Monoclinic SnPb5Si4Ge2 from first principles

SnPb5Si4Ge2 was modelled from SnGe (Imm2; itself made from Ge by substitution) by replacing 66.7% of the Ge by Si in an ordered pattern, then replacing 83.3% of the Sn by Pb in an ordered pattern.

Structure relaxed by r2SCAN in our DFT code. Relaxed separately: PBEsol (our DFT code) and the machine-learned potential MACE-MPA-0.

Computing times, on virtual CPUs of a shared AMD EPYC server
Method | k-points | One run
r2SCAN (our DFT code) | 5×5×4 | 3.1 min on 1 CPU
PBEsol (our DFT code) | 5×5×4 | 2 min on 1 CPU
SCAN (VASP) | 5×5×4 | not given
HSE06 (our DFT code) | 5×5×4 | 2.8 min on 6 CPUs
MACE-MPA-0 | n/a | under 1 s on 1 CPU
One run is the wall time to compute the 12-atom cell from scratch, at fixed geometry with those k-points, plus any analysis of its bands, orbitals and charges, which differs between methods.

The density of states is a broadened average over interpolated bands, and can be 20% or more from the value at the Fermi level itself.

Property | r2SCAN | PBEsol | MACE-MPA-0
Formation energy (eV/atom) | 0.263 | 0.308 | 0.302
Volume per atom (Å³) | 29.79 | 29.48 | 30.14
Bulk modulus (GPa) | n/a | n/a | 42
Density of states within 0.4 eV of E_F (states/eV per atom) | 0.08 | 0.12 | n/a

It has no band gap in r2SCAN. It has none in HSE06 either.

At 0 K, r2SCAN finds no imaginary vibration at the zone centre. In r2SCAN it is unstable against its elements.

The crystal is monoclinic (Cm). Its primitive cell in extended XYZ format, in Å:
12
Lattice="-2.1912 6.5396 3.119 2.1912 6.5396 -3.119 -4.3795 0 -6.2387" pbc="T T T"
Ge -2.227 6.54 -2.906
Ge -2.149 6.54 -9.141
Si -2.191 4.493 -1.657
Si -4.38 11.019 -4.777
Si -2.191 8.586 -1.657
Si -4.38 2.06 -4.777
Pb -2.187 10.757 -3.235
Pb -0.002 4.268 -0.09
Pb -0.002 8.811 -0.09
Pb -2.187 2.323 -3.235
Pb 0.002 6.54 -4.502
Sn -4.38 6.54 -4.484